Ge4S5Te3 (P3m1)

Ge4S5Te3 was built from Sn4S5Te3 (P3m1; itself made from SnS2 by substitution) by replacing Sn by Ge.

VASP relaxed the cell in r2SCAN+D3(BJ), with PBE PAW potentials (S, Ge_d, Te), a 500 eV cutoff, Gaussian smearing of 0.1 eV. That geometry also served for the hybrid HSE06+D3(BJ) (VASP).

Computing times, on virtual CPUs of a shared Intel Xeon server
Method | k-points | One run
r2SCAN+D3(BJ) (VASP) | 10×10×2 | not given
r2SCAN+D3(BJ) (GPAW) | 10×10×2 | 8.5 min on 8 CPUs
MGGAC (VASP) | 10×10×2 | not given
HSE06+D3(BJ) (VASP) | 10×10×2 | not given
MN12-SX (VASP) | 6×6×1 | not given
One run is the wall time to compute the 12-atom cell from scratch, at fixed geometry with those k-points, plus any analysis of its bands, orbitals and charges, which differs between methods. HSE06+D3(BJ) (VASP) takes its exact exchange from every second k-point along each axis.

The formation energy's elemental references include the S8 molecule. HSE06+D3(BJ) tends to make a metal's bands too wide and its moments too large, so a GGA is often nearer to measurement. The density of states is a broadened average over interpolated bands, and can be 20% or more from the value at the Fermi level itself.

Property | Method and value
Formation energy (eV/atom) | r2SCAN+D3(BJ) gives −0.120
Volume per atom (Å³) | r2SCAN+D3(BJ) gives 22.43
Density of states within 0.4 eV of E_F (states/eV per atom) | r2SCAN+D3(BJ) gives 0.37, HSE06+D3(BJ) gives 0.31

It has no band gap in r2SCAN+D3(BJ). It has none in HSE06+D3(BJ) either.

The crystal is trigonal (P3m1). Its primitive cell in POSCAR format:
Ge4S5Te3
1.0
3.0291 0 -1.7489
-3.0291 0 -1.7489
0 25.4054 0
S Ge Te
5 4 3
Direct
0.6667 0.3333 0.383
0 0 0.2761
0.3333 0.6667 0.6096
0 0 0.5029
0 0 0.7285
0.3333 0.6667 0.3301
0.6667 0.3333 0.0734
0.3333 0.6667 0.78
0.6667 0.3333 0.5562
0.3333 0.6667 0.1492
0 0 0.9966
0.6667 0.3333 0.8644